Relaxed structures: C10H12N2O4

In C10H12N2O4, every O atom was replaced by S, Se or Te. Each began in the structure of C10H12N2O4, and the atoms and the lattice relaxed within its symmetry.

C10H12N2O4 (P-1), relaxed in rVV10:
{"group": "P-1", "cell": {"a": 4.888, "b": 6.292, "c": 8.046, "alpha": 82.55, "beta": 79.82, "gamma": 88.47}, "sites": [["C", "2i", 0.2622, 0.1057, 0.5714], ["C", "2i", 0.3345, 0.9056, 0.649], ["C", "2i", 0.3376, 0.4155, 0.3392], ["C", "2i", 0.4271, 0.2024, 0.4216], ["C", "2i", 0.477, 0.3034, 0.8773], ["H", "2i", 0.0567, 0.2687, 0.9475], ["H", "2i", 0.0755, 0.1861, 0.629], ["H", "2i", 0.17, 0.3965, 0.2674], ["H", "2i", 0.2052, 0.8328, 0.7657], ["H", "2i", 0.2599, 0.0693, 0.0401], ["H", "2i", 0.2635, 0.5237, 0.435], ["N", "2i", 0.2448, 0.223, 0.9804], ["O", "2i", 0.2856, 0.7751, 0.1262], ["O", "2i", 0.4246, 0.4865, 0.7779]]}

C10H12N2S4 (P-1), relaxed in rVV10:
{"group": "P-1", "cell": {"a": 5.648, "b": 7.357, "c": 8.216, "alpha": 71.59, "beta": 72.66, "gamma": 79.29}, "sites": [["C", "2i", 0.2758, 0.5258, 0.123], ["C", "2i", 0.2994, 0.6172, 0.9428], ["C", "2i", 0.4023, 0.8615, 0.3129], ["C", "2i", 0.4304, 0.3083, 0.3791], ["C", "2i", 0.4757, 0.4076, 0.1828], ["H", "2i", 0.0383, 0.9509, 0.2963], ["H", "2i", 0.0987, 0.5474, 0.2182], ["H", "2i", 0.1395, 0.7073, 0.9014], ["H", "2i", 0.2681, 0.0068, 0.0947], ["H", "2i", 0.3038, 0.4007, 0.4569], ["H", "2i", 0.3464, 0.1734, 0.4138], ["N", "2i", 0.2237, 0.9527, 0.2314], ["S", "2i", 0.283, 0.7549, 0.5445], ["S", "2i", 0.2933, 0.1533, 0.7942]]}
